IrVO3 (R3c)

This crystal was built from TiVO3 (R3c) by replacing Ti by Ir.

Structure relaxed by PBE in the program Quantum ESPRESSO. Also run on that structure: SCAN (VASP). Relaxed separately: the machine-learned potential SevenNet-0.

Computing times, on virtual CPUs of a shared server
Method | k-points | One run
PBE (Quantum ESPRESSO) | 8×8×8 | 2.7 min on 16 CPUs
SCAN (VASP) | 8×8×8 | not given
SevenNet-0 | n/a | under 1 s on 1 CPU
One run is the wall time to compute the 10-atom cell from scratch, at fixed geometry with those k-points, plus any analysis of its bands, orbitals and charges, which differs between methods.

Spin-orbit coupling is left out of the properties listed below, though the crystal holds Ir. Bulk IrVO3 was computed with one antiparallel order, which can lower its symmetry. At its relaxed geometry under PBE, the parallel order ends about 25 meV per magnetic atom lower, so the moment, gap and stability given are not the ground state's.

Band gap (eV): PBE gives 0.24, SCAN gives 0.97
Formation energy (eV/atom): PBE gives −1.293
Volume per atom (Å³): PBE gives 10.68, SevenNet-0 gives 10.77
Bulk modulus (GPa): SevenNet-0 gives 212

At 0 K, SevenNet-0 finds no imaginary vibration in a supercell of 80 atoms.

The crystal is trigonal (R3c). Its primitive cell in POSCAR format:
IrVO3
1.0
0 2.9782 -4.6325
2.5792 -1.4891 -4.6325
-2.5792 -1.4891 -4.6325
O Ir V
6 2 2
Direct
0.9391 0.2373 0.5748
0.2373 0.5748 0.9391
0.5748 0.9391 0.2373
0.7373 0.4391 0.0748
0.4391 0.0748 0.7373
0.0748 0.7373 0.4391
0.1561 0.1561 0.1561
0.6561 0.6561 0.6561
0.3428 0.3428 0.3428
0.8428 0.8428 0.8428

V has 6 O at 2.00 to 2.08 Å; Ir has 6 O at 2.07 to 2.10 Å.